Relaxed structures: SnI2O6F2

One point defect at a time was put into SnI2O6F2: F vacancy (site 2 of 2); I vacancy (site 2 of 2). The perfect cell has 44 atoms. Its lattice was held, and the atoms relaxed.

SnI2O6F2 (P21), relaxed in r2SCAN+D3(BJ):
{"group": "P2_1", "cell": {"a": 5.435, "b": 9.927, "c": 6.179, "beta": 104.81}, "sites": [["F", "2a", 0.1004, 0.8648, 0.0473], ["F", "2a", 0.2937, 0.1359, 0.5312], ["I", "2a", 0.1951, 0.3895, 0.36], ["I", "2a", 0.4102, 0.6178, 0.0598], ["O", "2a", 0.0504, 0.8753, 0.484], ["O", "2a", 0.138, 0.6065, 0.8122], ["O", "2a", 0.1388, 0.5663, 0.2879], ["O", "2a", 0.3495, 0.1336, 0.1053], ["O", "2a", 0.4626, 0.4025, 0.611], ["O", "2a", 0.4745, 0.4413, 0.125], ["Sn", "2a", 0.1963, 0.0003, 0.2879]]}

SnI2O6F2 (P21), relaxed in rVV10:
{"group": "P2_1", "cell": {"a": 5.506, "b": 9.987, "c": 6.229, "beta": 104.92}, "sites": [["F", "2a", 0.1009, 0.8623, 0.0397], ["F", "2a", 0.2992, 0.137, 0.5341], ["I", "2a", 0.1922, 0.3883, 0.3631], ["I", "2a", 0.4085, 0.6197, 0.0616], ["O", "2a", 0.0599, 0.8698, 0.4838], ["O", "2a", 0.1355, 0.5682, 0.2936], ["O", "2a", 0.1362, 0.6094, 0.8059], ["O", "2a", 0.3447, 0.1393, 0.1012], ["O", "2a", 0.4595, 0.3998, 0.6229], ["O", "2a", 0.4725, 0.4402, 0.1245], ["Sn", "2a", 0.1983, 0.9998, 0.2851]]}

SnI2O6F2 (P21), relaxed in r2SCAN+rVV10:
{"group": "P2_1", "cell": {"a": 5.421, "b": 9.87, "c": 6.156, "beta": 104.79}, "sites": [["F", "2a", 0.0979, 0.8635, 0.0477], ["F", "2a", 0.2931, 0.1363, 0.5338], ["I", "2a", 0.1965, 0.3885, 0.358], ["I", "2a", 0.4115, 0.619, 0.0592], ["O", "2a", 0.0512, 0.8741, 0.4868], ["O", "2a", 0.1392, 0.5667, 0.2858], ["O", "2a", 0.1401, 0.607, 0.8093], ["O", "2a", 0.3464, 0.1349, 0.1058], ["O", "2a", 0.4628, 0.4025, 0.6116], ["O", "2a", 0.4768, 0.4413, 0.1241], ["Sn", "2a", 0.1948, 0, 0.289]]}

A neutral F vacancy (site 2 of 2) in SnI2O6F2 (P21), 44-atom cell, spin-polarized, relaxed in r2SCAN+D3(BJ):
43
Lattice="-3.8096 0 -6.0032 7.0603 0 -5.9197 0 -9.927 0" pbc="T T T"
O 2.171 -3.851 -10.867
O 3.481 -9.256 -10.196
Sn 3.868 -4.904 -10.117
I 3.687 -1.091 -9.823
F 0.863 -8.605 -9.136
O 2.74 -6.327 -9.079
O 2.138 -1.262 -8.829
O 4.784 -1.054 -8.339
O -0.674 -0.976 -8.284
I 1.197 -6.086 -8.113
O 1.495 -4.345 -7.711
Sn 1.014 -0.009 -7.679
O 2.66 -8.883 -7.067
O -0.685 -5.506 -6.708
O 4.606 -5.529 -6.732
O -0.128 -8.613 -6.593
O 5.302 -8.623 -6.61
I -0.449 -3.762 -6.304
I 4.867 -3.782 -6.312
F 1.142 -1.335 -6.221
F 6.562 -1.343 -6.241
I -1.716 -8.736 -5.651
F -3.296 -6.188 -5.708
I 3.753 -8.773 -5.591
F 2.08 -6.335 -5.606
O -2.018 -3.55 -5.356
O 3.313 -3.625 -5.305
O -1.509 -0.571 -5.252
O 4.011 -0.598 -5.208
O 0.597 -3.9 -4.792
O 1.933 -9.285 -4.238
Sn 2.241 -4.969 -4.19
I 2.113 -1.117 -3.803
O -1.46 -5.982 -3.668
O 3.943 -5.922 -3.61
F -0.745 -8.602 -3.222
O 1.163 -6.184 -2.971
O 0.513 -1.248 -2.909
F 2.387 -3.603 -2.747
I -0.466 -6.051 -2.13
O -0.366 -4.27 -1.758
Sn -0.624 -0.012 -1.769
O 1.018 -8.859 -1.132

A neutral F vacancy (site 2 of 2) in SnI2O6F2 (P21), 44-atom cell, spin-polarized, relaxed in r2SCAN+rVV10:
43
Lattice="-3.8015 0 -5.9829 7.0398 0 -5.8962 0 -9.8704 0" pbc="T T T"
O 2.15 -3.822 -10.815
O 3.466 -9.201 -10.165
Sn 3.851 -4.868 -10.067
I 3.677 -1.095 -9.794
F 0.86 -8.553 -9.114
O 2.736 -6.301 -9.035
O 2.124 -1.27 -8.803
O 4.764 -1.051 -8.301
O -0.681 -0.97 -8.245
I 1.186 -6.061 -8.076
O 1.485 -4.318 -7.672
Sn 1.014 -0.011 -7.651
O 2.663 -8.829 -7.053
O -0.695 -5.48 -6.684
O 4.584 -5.499 -6.706
O 5.3 -8.56 -6.587
O -0.117 -8.55 -6.566
I -0.452 -3.733 -6.285
I 4.85 -3.749 -6.29
F 1.145 -1.339 -6.193
F 6.552 -1.348 -6.218
F -3.303 -6.155 -5.682
I -1.711 -8.674 -5.63
I 3.746 -8.711 -5.569
F 2.065 -6.313 -5.588
O 3.289 -3.593 -5.289
O -2.027 -3.518 -5.343
O -1.499 -0.567 -5.235
O 4.01 -0.594 -5.189
O 0.581 -3.877 -4.764
O 1.929 -9.227 -4.23
Sn 2.229 -4.945 -4.174
I 2.113 -1.119 -3.796
O -1.454 -5.947 -3.66
O 3.937 -5.89 -3.603
F -0.739 -8.548 -3.224
O 1.163 -6.162 -2.949
O 0.506 -1.253 -2.912
F 2.378 -3.58 -2.727
I -0.47 -6.025 -2.114
Sn -0.617 -0.014 -1.767
O -0.364 -4.24 -1.744
O 1.025 -8.802 -1.14

A neutral I vacancy (site 2 of 2) in SnI2O6F2 (P21), 44-atom cell, spin-polarized, relaxed in r2SCAN+D3(BJ):
43
Lattice="-3.8096 0 -6.0032 7.0603 0 -5.9197 0 -9.927 0" pbc="T T T"
O 2.211 -3.917 -10.817
Sn 3.863 -5.013 -10.233
O 3.623 -9.348 -10.009
I 3.679 -1.123 -9.587
F 0.906 -8.652 -9.068
O 2.742 -6.245 -9.055
F 3.978 -3.668 -8.764
O 2.142 -1.367 -8.59
O -0.653 -1.061 -8.278
I 1.164 -6.081 -8.131
O 4.834 -1.1 -8.136
O 1.36 -4.329 -7.706
Sn 0.976 -0.041 -7.594
O 2.601 -8.909 -6.948
O -0.743 -5.574 -6.754
O 4.677 -5.575 -6.68
O -0.42 -8.69 -6.62
O 5.326 -8.633 -6.522
O -1.626 -9.302 -6.416
I -0.502 -3.834 -6.352
I 4.944 -3.829 -6.305
F 6.804 -1.276 -6.158
F 0.882 -1.27 -6.046
F -3.382 -6.281 -5.786
F 2.106 -6.346 -5.685
I 3.766 -8.794 -5.514
O -2.065 -3.645 -5.37
O 3.363 -3.655 -5.324
O 4.042 -0.623 -5.153
O 0.587 -3.931 -4.87
Sn 2.237 -4.989 -4.258
O 1.988 -9.304 -4.172
I 2.115 -1.154 -3.786
O -1.499 -5.935 -3.691
O 3.921 -5.97 -3.634
F -0.631 -8.582 -3.077
O 1.129 -6.204 -3.078
O 0.516 -1.24 -2.89
F 2.355 -3.629 -2.804
I -0.471 -6.081 -2.183
O -0.307 -4.317 -1.743
Sn -0.595 -0.008 -1.688
O 1.266 -8.786 -1.212

A neutral I vacancy (site 2 of 2) in SnI2O6F2 (P21), 44-atom cell, spin-polarized, relaxed in rVV10:
43
Lattice="-3.8572 0 -6.0478 7.1535 0 -5.9668 0 -9.9871 0" pbc="T T T"
O 2.237 -3.915 -10.882
Sn 3.927 -5.047 -10.354
O 3.714 -9.386 -10.069
I 3.739 -1.137 -9.646
F 0.895 -8.69 -9.153
O 2.831 -6.342 -9.151
F 4.052 -3.681 -8.835
O 2.126 -1.413 -8.687
O -0.703 -1.091 -8.261
I 1.209 -6.13 -8.226
O 4.868 -1.129 -8.109
O 1.412 -4.338 -7.816
Sn 0.983 -0.053 -7.641
O 2.637 -8.931 -7.041
O -0.735 -5.624 -6.806
O 4.73 -5.615 -6.747
O -0.4 -8.71 -6.601
O 5.423 -8.627 -6.513
O -1.644 -9.299 -6.387
I -0.492 -3.843 -6.419
I 5.007 -3.83 -6.377
F 0.904 -1.319 -6.058
F 6.88 -1.31 -6.138
F -3.418 -6.338 -5.9
F 2.137 -6.415 -5.777
I 3.795 -8.83 -5.534
O -2.109 -3.606 -5.452
O 3.379 -3.623 -5.391
O 4.069 -0.641 -5.186
O 0.591 -3.93 -4.872
Sn 2.276 -5.028 -4.311
O 1.971 -9.345 -4.164
O -1.487 -5.999 -3.811
I 2.11 -1.176 -3.786
O 4.003 -6.043 -3.741
F -0.66 -8.627 -3.089
O 1.187 -6.295 -3.103
O 0.463 -1.301 -2.891
F 2.406 -3.648 -2.808
I -0.473 -6.121 -2.233
O -0.304 -4.313 -1.809
Sn -0.615 -0.007 -1.654
O 1.308 -8.824 -1.233

A neutral I vacancy (site 2 of 2) in SnI2O6F2 (P21), 44-atom cell, spin-polarized, relaxed in r2SCAN+rVV10:
43
Lattice="-3.8015 0 -5.9829 7.0398 0 -5.8962 0 -9.8704 0" pbc="T T T"
O 2.194 -3.891 -10.761
Sn 3.848 -4.989 -10.189
O 3.595 -9.289 -9.983
I 3.662 -1.122 -9.562
F 0.898 -8.597 -9.047
O 2.739 -6.225 -9.006
F 3.965 -3.646 -8.717
O 2.122 -1.375 -8.568
O -0.667 -1.048 -8.239
I 1.154 -6.056 -8.091
O 4.806 -1.09 -8.1
O 1.357 -4.303 -7.667
Sn 0.972 -0.04 -7.569
O 2.603 -8.855 -6.939
O -0.752 -5.544 -6.728
O 4.659 -5.545 -6.652
O -0.411 -8.627 -6.585
O 5.325 -8.569 -6.503
O -1.623 -9.228 -6.38
I -0.506 -3.802 -6.327
I 4.931 -3.796 -6.28
F 6.791 -1.284 -6.144
F 0.878 -1.27 -6.02
F -3.378 -6.262 -5.763
F 2.093 -6.324 -5.665
I 3.761 -8.731 -5.496
O -2.072 -3.612 -5.348
O 3.344 -3.622 -5.305
O 4.043 -0.618 -5.135
O 0.575 -3.906 -4.838
O 1.981 -9.246 -4.169
Sn 2.228 -4.963 -4.239
I 2.112 -1.154 -3.783
O -1.486 -5.901 -3.682
O 3.919 -5.936 -3.626
F -0.63 -8.534 -3.09
O 1.135 -6.183 -3.053
O 0.504 -1.245 -2.902
F 2.348 -3.604 -2.782
I -0.471 -6.057 -2.166
O -0.3 -4.291 -1.724
Sn -0.591 -0.01 -1.692
O 1.276 -8.736 -1.229
